Relaxed structures: YSc2In2N5

The Sc and Y atoms of YSc2In2N5 were arranged in different patterns on the sites that they share. All patterns used one cell of 20 atoms with 6 of these sites, and the atoms and the lattice relaxed.

YSc2In2N5 (Cm), relaxed in PBEsol:
{"group": "Cm", "cell": {"a": 10.752, "b": 3.292, "c": 8.023, "beta": 119.44}, "sites": [["In", "2a", 0.2021, 0, 0.3013], ["In", "2a", 0.2962, 0.5, 0.6996], ["N", "2a", 0.0919, 0.5, 0.3989], ["N", "2a", 0.1997, 0, 0.7992], ["N", "2a", 0.312, 0.5, 0.2017], ["N", "2a", 0.4004, 0, 0.5908], ["N", "2a", 0.4969, 0.5, 0.0087], ["Sc", "2a", 0.4041, 0, 0.1076], ["Sc", "2a", 0.4981, 0.5, 0.4927], ["Y", "2a", 0.0988, 0.5, 0.8996]]}
